Relaxed structures: IrNi5

In IrNi5, every Ni atom was replaced by Mn, Fe or Pd. Each began in the structure of IrNi5, and the atoms and the lattice relaxed within its symmetry.

IrFe5 (C2/m), relaxed in r2SCAN (VASP):
{"group": "C2/m", "cell": {"a": 7.836, "b": 3.49, "c": 4.971, "beta": 108.55}, "sites": [["Fe", "2a", 0, 0, 0], ["Fe", "4i", 0.1665, 0.5, 0.3213], ["Fe", "4i", 0.1704, 0.5, 0.847], ["Ir", "2c", 0, 0, 0.5]]}

IrPd5 (C2/m), relaxed in r2SCAN (VASP):
{"group": "C2/m", "cell": {"a": 8.668, "b": 3.907, "c": 5.516, "beta": 108.02}, "sites": [["Ir", "2c", 0, 0, 0.5], ["Pd", "2a", 0, 0, 0], ["Pd", "4i", 0.1629, 0.5, 0.8287], ["Pd", "4i", 0.1683, 0.5, 0.3378]]}

IrPd5 (C2/m), held on the lattice of IrNi5, relaxed in PBEsol (Quantum ESPRESSO):
{"group": "C2/m", "cell": {"a": 7.933, "b": 3.538, "c": 5.011, "beta": 108.83}, "sites": [["Ir", "2c", 0, 0, 0.5], ["Pd", "2a", 0, 0, 0], ["Pd", "4i", 0.1663, 0.5, 0.8334], ["Pd", "4i", 0.1671, 0.5, 0.3348]]}

IrPd5 (C2/m), held on the lattice of IrNi5, relaxed in r2SCAN (VASP):
{"group": "C2/m", "cell": {"a": 7.965, "b": 3.573, "c": 5.031, "beta": 108.57}, "sites": [["Ir", "2c", 0, 0, 0.5], ["Pd", "2a", 0, 0, 0], ["Pd", "4i", 0.1664, 0.5, 0.8335], ["Pd", "4i", 0.167, 0.5, 0.3349]]}
